Relaxed structures: Ba3VO5

One point defect at a time was put into Ba3VO5: Ba vacancy (10-fold site); Ba interstitial. The perfect cell has 36 atoms. Its lattice was held, and the atoms relaxed.

Ba3VO5 (I4/mcm), spin-polarized, relaxed in HSE06:
{"group": "I4/mcm", "cell": {"a": 7.277, "c": 11.841}, "sites": [["Ba", "4a", 0, 0, 0.25], ["Ba", "8h", 0.1812, 0.3188, 0], ["O", "4c", 0, 0, 0], ["O", "16l", 0.1348, 0.3652, 0.3438], ["V", "4b", 0, 0.5, 0.25]]}

Ba3VO5 (I4/mcm), spin-polarized, relaxed in r2SCAN+D3(BJ)-ATM:
{"group": "I4/mcm", "cell": {"a": 7.244, "c": 11.846}, "sites": [["Ba", "4a", 0, 0, 0.25], ["Ba", "8h", 0.179, 0.321, 0], ["O", "4c", 0, 0, 0], ["O", "16l", 0.1362, 0.3638, 0.3439], ["V", "4b", 0, 0.5, 0.25]]}

A neutral Ba vacancy (10-fold site) in Ba3VO5 (I4/mcm), 36-atom cell, spin-polarized, relaxed in HSE06:
{"group": "P422", "cell": {"a": 7.277, "c": 11.841}, "sites": [["Ba", "1a", 0, 0, 0], ["Ba", "1c", 0.5, 0.5, 0], ["Ba", "1d", 0.5, 0.5, 0.5], ["Ba", "8p", 0.1835, 0.3091, 0.7407], ["O", "2g", 0, 0, 0.2208], ["O", "2h", 0.5, 0.5, 0.23], ["O", "8p", 0.1335, 0.368, 0.085], ["O", "8p", 0.1504, 0.3934, 0.401], ["V", "2e", 0, 0.5, 0], ["V", "2f", 0, 0.5, 0.5]]}

A neutral Ba vacancy (10-fold site) in Ba3VO5 (I4/mcm), 36-atom cell, spin-polarized, relaxed in PBEsol:
{"group": "P422", "cell": {"a": 7.193, "c": 11.722}, "sites": [["Ba", "1a", 0, 0, 0], ["Ba", "1c", 0.5, 0.5, 0], ["Ba", "1d", 0.5, 0.5, 0.5], ["Ba", "8p", 0.1794, 0.3126, 0.7452], ["O", "2g", 0, 0, 0.2221], ["O", "2h", 0.5, 0.5, 0.2418], ["O", "8p", 0.1396, 0.3674, 0.0897], ["O", "8p", 0.1466, 0.3827, 0.4056], ["V", "2e", 0, 0.5, 0], ["V", "2f", 0, 0.5, 0.5]]}

A neutral Ba vacancy (10-fold site) in Ba3VO5 (I4/mcm), 36-atom cell, spin-polarized, relaxed in r2SCAN:
{"group": "P422", "cell": {"a": 7.269, "c": 11.881}, "sites": [["Ba", "1a", 0, 0, 0], ["Ba", "1c", 0.5, 0.5, 0], ["Ba", "1d", 0.5, 0.5, 0.5], ["Ba", "8p", 0.1817, 0.3109, 0.7413], ["O", "2g", 0, 0, 0.2209], ["O", "2h", 0.5, 0.5, 0.2296], ["O", "8p", 0.1345, 0.3668, 0.0854], ["O", "8p", 0.1519, 0.394, 0.4009], ["V", "2e", 0, 0.5, 0], ["V", "2f", 0, 0.5, 0.5]]}

A neutral Ba vacancy (10-fold site) in Ba3VO5 (I4/mcm), 36-atom cell, spin-polarized, relaxed in r2SCAN+D3(BJ)-ATM:
{"group": "P422", "cell": {"a": 7.244, "c": 11.846}, "sites": [["Ba", "1a", 0, 0, 0], ["Ba", "1c", 0.5, 0.5, 0], ["Ba", "1d", 0.5, 0.5, 0.5], ["Ba", "8p", 0.181, 0.3115, 0.7414], ["O", "2g", 0, 0, 0.221], ["O", "2h", 0.5, 0.5, 0.2295], ["O", "8p", 0.1349, 0.3665, 0.0856], ["O", "8p", 0.1521, 0.3934, 0.4008], ["V", "2e", 0, 0.5, 0], ["V", "2f", 0, 0.5, 0.5]]}

A neutral Ba interstitial in Ba3VO5 (I4/mcm), 36-atom cell, spin-polarized, relaxed in HSE06:
37
Lattice="0 7.2769 0 7.2769 0 0 0 0 -11.8408" pbc="T T T"
Ba 2.321 1.141 -11.793
Ba 5.016 5.913 -11.767
O 3.792 3.513 -11.551
O 0.084 7.254 -11.607
Ba 6.259 2.185 -11.497
O 4.701 0.886 -10.038
O 6.43 4.673 -9.981
O 1.037 2.642 -9.932
O 2.664 6.266 -9.932
V 3.662 0.026 -8.907
Ba 3.598 3.583 -8.895
V 0.03 3.658 -8.855
Ba 7.213 7.213 -8.878
O 2.612 1.017 -7.843
O 6.302 2.627 -7.826
O 4.705 6.469 -7.773
O 0.853 4.729 -7.726
Ba 2.187 6.25 -6.267
O 3.505 3.799 -6.231
O 7.259 0.077 -6.039
Ba 1.142 2.322 -5.966
Ba 5.909 5.006 -5.994
Ba 4.915 1.375 -5.895
O 0.578 4.749 -4.314
O 4.523 6.346 -4.278
O 2.851 1.401 -4.102
Ba 2.882 4.347 -3.963
O 6.307 2.394 -3.932
V 3.547 0.061 -3.043
Ba 7.094 7.098 -3.004
V 0.058 3.55 -2.873
Ba 4.357 2.873 -1.965
O 2.367 6.323 -2.005
O 1.369 2.831 -1.8
O 6.346 4.541 -1.656
O 4.774 0.567 -1.623
Ba 1.376 4.919 -0.025
